Pt4SiGe3 (I4mm)

This crystal was built from NiSi (Pmmn) by replacing 75% of the Si by Ge in an ordered pattern, then replacing Ni by Pt.

PBE: plane-wave DFT (VASP), gave the structure
MACE-MPA-0: machine-learned potential, relaxed for itself

Computing times, on virtual CPUs of a shared server
Method | k-points | One run
PBE (VASP) | 9×9×9 | 77 s on 6 CPUs
r2SCAN (VASP) | 9×9×9 | 6.5 min on 2 CPUs
MACE-MPA-0 | n/a | under 1 s on 1 CPU
One run is the wall time to compute the 8-atom cell from scratch, at fixed geometry with those k-points, plus any analysis of its bands, orbitals and charges, which differs between methods.

The density of states is a broadened average over interpolated bands, and can be 20% or more from the value at the Fermi level itself.

The crystal is tetragonal (I4mm). Its primitive cell in extended XYZ format, in Å:
8
Lattice="-3.5502 3.5502 0 -3.5502 -3.5502 0 3.5502 0 5.0932" pbc="T T T"
Ge 0 0 0.87
Ge -3.55 0 0.87
Ge -1.775 -1.775 4.227
Si -1.775 1.775 4.196
Pt 0 0 3.439
Pt -3.55 0 3.439
Pt -1.775 -1.775 1.589
Pt -1.775 1.775 1.742

At 0 K, MACE-MPA-0 finds no imaginary vibration in a supercell of 64 atoms.

Property | PBE | MACE-MPA-0
Formation energy (eV/atom) | −0.429 | −0.424
Volume per atom (Å³) | 16.05 | 15.76
Bulk modulus (GPa) | n/a | 159
Density of states at E_F (states/eV per atom) | 0.17 | n/a

It has no band gap in PBE.